Relaxed structures: Co3Ni5Cu2

The amount of Fe in Co3Ni5Cu2 was varied, by putting it in place of one Co atom (site 3 of 3) in cells of 40 and 20 atoms. In each cell the atoms and the lattice relaxed.

Co3Ni5Cu2 (P3m1), spin-polarized, relaxed in HSE12s:
{"group": "P3m1", "cell": {"a": 2.602, "c": 21.623}, "sites": [["Co", "1a", 0, 0, 0.3511], ["Co", "1c", "2/3", "1/3", 0.0495], ["Co", "1c", "2/3", "1/3", 0.648], ["Cu", "1a", 0, 0, 0.7503], ["Cu", "1c", "2/3", "1/3", 0.8486], ["Ni", "1a", 0, 0, 0.1502], ["Ni", "1a", 0, 0, 0.5519], ["Ni", "1a", 0, 0, 0.9478], ["Ni", "1c", "2/3", "1/3", 0.2497], ["Ni", "1c", "2/3", "1/3", 0.4528]]}

Fe substituting for Co (site 3 of 3) in Co3Ni5Cu2 (P3m1), 8.33% Fe, spin-polarized, relaxed in r2SCAN:
{"group": "P3m1", "cell": {"a": 4.943, "c": 20.416}, "sites": [["Co", "1a", 0, 0, 0.0525], ["Co", "1c", "2/3", "1/3", 0.3488], ["Co", "3d", 0.0005, 0.5003, 0.6454], ["Co", "3d", 0.1667, 0.3333, 0.3489], ["Co", "3d", 0.5, 0.0001, 0.0528], ["Cu", "1a", 0, 0, 0.8529], ["Cu", "1c", "2/3", "1/3", 0.749], ["Cu", "3d", 0.1671, 0.3341, 0.7497], ["Cu", "3d", 0.5001, 0.0002, 0.853], ["Fe", "1a", 0, 0, 0.645], ["Ni", "1a", 0, 0, 0.2506], ["Ni", "1a", 0, 0, 0.4474], ["Ni", "1c", "2/3", "1/3", 0.151], ["Ni", "1c", "2/3", "1/3", 0.5472], ["Ni", "1c", "2/3", "1/3", 0.955], ["Ni", "3d", 0, 0.5, 0.2506], ["Ni", "3d", 0.1667, 0.3333, 0.151], ["Ni", "3d", 0.1667, 0.3334, 0.955], ["Ni", "3d", 0.1676, 0.3352, 0.5467], ["Ni", "3d", 0.5002, 0.0004, 0.4472]]}

Fe substituting for Co (site 3 of 3) in Co3Ni5Cu2 (P3m1), 8.33% Fe, spin-polarized, relaxed in PBEsol:
{"group": "P3m1", "cell": {"a": 4.929, "c": 20.172}, "sites": [["Co", "1a", 0, 0, 0.0529], ["Co", "1c", "2/3", "1/3", 0.3488], ["Co", "3d", 0.0001, 0.5, 0.0532], ["Co", "3d", 0.1666, 0.3333, 0.3491], ["Co", "3d", 0.5, 0, 0.6448], ["Cu", "1a", 0, 0, 0.8527], ["Cu", "1c", "2/3", "1/3", 0.7481], ["Cu", "3d", 0.167, 0.334, 0.7487], ["Cu", "3d", 0.5001, 0.0002, 0.8528], ["Fe", "1a", 0, 0, 0.6449], ["Ni", "1a", 0, 0, 0.2511], ["Ni", "1a", 0, 0, 0.4471], ["Ni", "1c", "2/3", "1/3", 0.1509], ["Ni", "1c", "2/3", "1/3", 0.5477], ["Ni", "1c", "2/3", "1/3", 0.9554], ["Ni", "3d", 0.0001, 0.5, 0.2512], ["Ni", "3d", 0.1666, 0.3332, 0.1508], ["Ni", "3d", 0.1667, 0.3333, 0.9553], ["Ni", "3d", 0.1671, 0.3342, 0.5472], ["Ni", "3d", 0.5003, 0.0005, 0.447]]}

Fe substituting for Co (site 3 of 3) in Co3Ni5Cu2 (P3m1), 16.7% Fe, spin-polarized, relaxed in r2SCAN:
20
Lattice="2.4736 0 0 -1.2368 2.1422 0 0 0 40.8666" pbc="T T T"
Co 1.237 0.714 1.061
Ni 0 0 3.066
Ni 1.237 0.714 5.1
Co 0 0 7.105
Ni 1.237 0.714 9.107
Ni 0 0 11.148
Fe 1.237 0.714 13.187
Cu 0 0 15.341
Cu 1.237 0.714 17.456
Ni 0 0 19.539
Co 1.237 0.714 21.532
Ni 0 0 23.537
Ni 1.237 0.714 25.569
Co 0 0 27.576
Ni 1.237 0.714 29.585
Ni 0 0 31.611
Co 1.237 0.714 33.623
Cu 0 0 35.739
Cu 1.237 0.714 37.85
Ni 0 0 39.934

Fe substituting for Co (site 3 of 3) in Co3Ni5Cu2 (P3m1), 16.7% Fe, spin-polarized, relaxed in PBEsol:
20
Lattice="2.4647 0 0 -1.2324 2.1345 0 0 0 40.3711" pbc="T T T"
Co 1.232 0.711 1.054
Ni 0 0 3.026
Ni 1.232 0.711 5.048
Co 0 0 7.022
Ni 1.232 0.711 8.999
Ni 0 0 11.032
Fe 1.232 0.711 13.024
Cu 0 0 15.135
Cu 1.232 0.711 17.237
Ni 0 0 19.306
Co 1.232 0.711 21.278
Ni 0 0 23.249
Ni 1.232 0.711 25.272
Co 0 0 27.247
Ni 1.232 0.711 29.22
Ni 0 0 31.242
Co 1.232 0.711 33.2
Cu 0 0 35.283
Cu 1.232 0.711 37.384
Ni 0 0 39.453

Fe substituting for Co (site 3 of 3) in Co3Ni5Cu2 (P3m1), 16.7% Fe, spin-polarized, relaxed in HSE06:
20
Lattice="2.4962 0 0 -1.2481 2.1617 0 0 0 42.1666" pbc="T T T"
Co 1.248 0.721 1.107
Ni 0 0 3.239
Ni 1.248 0.721 5.285
Co 0 0 7.397
Ni 1.248 0.721 9.49
Ni 0 0 11.545
Fe 1.248 0.721 13.612
Cu 0 0 15.811
Cu 1.248 0.721 17.945
Ni 0 0 20.068
Co 1.248 0.721 22.149
Ni 0 0 24.262
Ni 1.248 0.721 26.301
Co 0 0 28.434
Ni 1.248 0.721 30.556
Ni 0 0 32.597
Co 1.248 0.721 34.728
Cu 0 0 36.91
Cu 1.248 0.721 39.05
Ni 0 0 41.183
